Trigonal K2PtI3Br3 from first principles

This crystal was derived from K2PtBr6 (Fm-3m) by making a 2 + 2 superlattice of Br and Cl (111) planes, then replacing Cl by I.

Method
r2SCAN: meta-GGA DFT (our DFT code), gave the structure
HSE06@PBE: hybrid DFT (GPAW), at the r2SCAN geometry
PBEsol: plane-wave DFT (our DFT code), relaxed for itself
r2SCAN+SOC: meta-GGA DFT (our DFT code), at the r2SCAN geometry

Computing times, on virtual CPUs of a shared Intel Xeon (Granite Rapids) server
Method | k-points | One run
r2SCAN (our DFT code) | 4×4×4 | 1.7 min on 4 CPUs
r2SCAN (VASP) | 4×4×4 | not given
PBEsol (our DFT code) | 4×4×4 | 1.7 min on 2 CPUs
r2SCAN+SOC (our DFT code) | 4×4×4 | 7 min on 6 CPUs
HSE06@PBE (GPAW) | 2×2×2 | not given
One run is the wall time to compute the 18-atom cell from scratch, at fixed geometry with those k-points, plus any analysis of its bands, orbitals and charges, which differs between methods.

A machine-learned potential finds that this structure, once disturbed, distorts and gains at least 11 meV per atom. The formation energy's elemental references include the Br2 molecule and the I2 molecule.

Structure
Trigonal, R-3m (No. 166, hexagonal axes), with a = 7.718 Å, c = 37.841 Å
K 6c (0, 0, 0.1082), 6c (0, 0, 0.3681)
I 18h (0.5049, 0.0099, 0.1194)
Br 18h (0.3583, 0.1792, 0.0403)
Pt 6c (0, 0, 0.2542)

Pt has 3 Br at 2.53 and 3 I at 2.65 Å.

Properties
Band gap (eV): r2SCAN gives 0.76, HSE06@PBE gives 1.30, PBEsol gives 0.41, r2SCAN+SOC gives 0.65
Formation energy (eV/atom): r2SCAN gives −1.150, PBEsol gives −1.045
Volume per atom (Å³): r2SCAN gives 36.15, PBEsol gives 34.34
Harmonic-mean electron mass (m_e): r2SCAN gives 0.437, PBEsol gives 0.370

In r2SCAN the gap is nearly direct; the valence edge is mainly I p.

Stability
At 0 K, the machine-learned potential PET-OMat-S finds it unstable, with imaginary vibration at the zone centre (down to 28i cm⁻¹).